Relaxed structures: Li3ClI2

In Li3ClI2, a fraction x of the I atoms was replaced by Br. Every composition used one cell of 12 atoms with 4 of these sites, and the atoms and the lattice relaxed.

Li3ClI2 (Imm2), relaxed in LDA (GPAW):
{"group": "Imm2", "cell": {"a": 4.234, "b": 12.759, "c": 5.788}, "sites": [["Cl", "2b", 0, 0.5, 0.6944], ["I", "4d", 0, 0.1623, 0.7042], ["Li", "2a", 0, 0, 0.0052], ["Li", "4d", 0, 0.3502, 0.9215]]}

Li3ClI2 (Imm2), relaxed in r2SCAN+SOC (our DFT code):
{"group": "Imm2", "cell": {"a": 4.34, "b": 13.071, "c": 5.992}, "sites": [["Cl", "2b", 0, 0.5, 0.3026], ["I", "4d", 0, 0.1626, 0.297], ["Li", "2a", 0, 0, 0.9974], ["Li", "4d", 0, 0.3504, 0.0775]]}

Li6Cl2I3Br (P1), relaxed in PBEsol (our DFT code):
12
Lattice="0.001 -4.2292 5.8638 -0.0009 -4.2241 -5.8602 6.3579 2.1146 -2.9309" pbc="T T T"
Li 0.158 -4.224 -5.811
Li 4.319 -4.226 -5.301
Br 2.067 -4.231 -4.114
Li 6.341 -2.11 -2.934
Li 1.897 -6.213 -2.562
Li 1.891 -2.241 -2.59
I 4.308 -6.351 -1.197
Cl 0 -6.335 -1.154
I 4.236 -2.1 -1.188
Cl 0.043 -2.117 -1.149
Li 4.467 -4.22 0.468
I 2.062 -4.227 1.753

Li3ClIBr (Cc), relaxed in PBEsol (our DFT code):
{"group": "Cc", "cell": {"a": 7.146, "b": 12.482, "c": 7.141, "beta": 108.87}, "sites": [["Br", "4a", 0.3987, 0.0836, 0.3496], ["Cl", "4a", 0.4014, 0.2462, 0.8483], ["I", "4a", 0.3997, 0.4113, 0.3533], ["Li", "4a", 0.2549, 0.2363, 0.4935], ["Li", "4a", 0.2666, 0.3976, 0.9531], ["Li", "4a", 0.3032, 0.0898, 0.9777]]}

Li3ClIBr (Cc), relaxed in LDA (GPAW):
{"group": "Cc", "cell": {"a": 7.018, "b": 12.282, "c": 7.014, "beta": 108.65}, "sites": [["Br", "4a", 0.3984, 0.083, 0.3499], ["Cl", "4a", 0.402, 0.2464, 0.8477], ["I", "4a", 0.3996, 0.4103, 0.3533], ["Li", "4a", 0.2544, 0.2355, 0.4941], ["Li", "4a", 0.2668, 0.3984, 0.9524], ["Li", "4a", 0.3033, 0.0902, 0.9782]]}

Li3ClIBr (Cc), relaxed in r2SCAN+SOC (our DFT code):
{"group": "Cc", "cell": {"a": 7.212, "b": 12.586, "c": 7.206, "beta": 108.87}, "sites": [["Br", "4a", 0.3992, 0.0832, 0.3497], ["Cl", "4a", 0.401, 0.2464, 0.8488], ["I", "4a", 0.3997, 0.4108, 0.3527], ["Li", "4a", 0.2551, 0.2361, 0.4934], ["Li", "4a", 0.2665, 0.3981, 0.9528], ["Li", "4a", 0.303, 0.09, 0.978]]}

Li6Cl2IBr3 (P1), relaxed in PBEsol (our DFT code):
12
Lattice="-0.0005 -4.0954 5.7337 0.001 -4.0901 -5.7299 6.1456 2.0473 -2.8676" pbc="T T T"
Li 6.132 -2.046 -8.454
Li 4.188 -3.974 -5.264
Br 1.98 -4.102 -4.019
Cl 6.14 0.003 -4
Li 1.808 -2.038 -2.612
Li 1.971 -6.14 -2.515
Br 4.119 -6.145 -1.151
I 4.117 -2.047 -1.169
Cl 0.046 -6.139 -1.133
Li 0.155 -4.086 0.074
Li 4.186 -4.214 0.441
Br 2.039 -4.082 1.721

Li3ClBr2 (Imm2), relaxed in r2SCAN (our DFT code):
{"group": "Imm2", "cell": {"a": 4.05, "b": 12.158, "c": 5.703}, "sites": [["Br", "4d", 0, 0.3352, 0.2989], ["Cl", "2a", 0, 0, 0.3012], ["Li", "2b", 0, 0.5, 0.0272], ["Li", "4d", 0, 0.1593, 0.0614]]}

Li3ClBr2 (Imm2), relaxed in PBEsol (our DFT code):
{"group": "Imm2", "cell": {"a": 4.023, "b": 12.081, "c": 5.668}, "sites": [["Br", "4d", 0, 0.3351, 0.2987], ["Cl", "2a", 0, 0, 0.3016], ["Li", "2b", 0, 0.5, 0.0269], ["Li", "4d", 0, 0.1591, 0.0616]]}

Li3ClBr2 (Imm2), relaxed in LDA (GPAW):
{"group": "Imm2", "cell": {"a": 3.958, "b": 11.884, "c": 5.566}, "sites": [["Br", "4d", 0, 0.3352, 0.2985], ["Cl", "2a", 0, 0, 0.3022], ["Li", "2b", 0, 0.5, 0.0267], ["Li", "4d", 0, 0.1593, 0.0616]]}

Li3ClBr2 (Imm2), relaxed in r2SCAN+SOC (our DFT code):
{"group": "Imm2", "cell": {"a": 4.05, "b": 12.159, "c": 5.703}, "sites": [["Br", "4d", 0, 0.1648, 0.2989], ["Cl", "2b", 0, 0.5, 0.3012], ["Li", "2a", 0, 0, 0.0272], ["Li", "4d", 0, 0.3407, 0.0614]]}
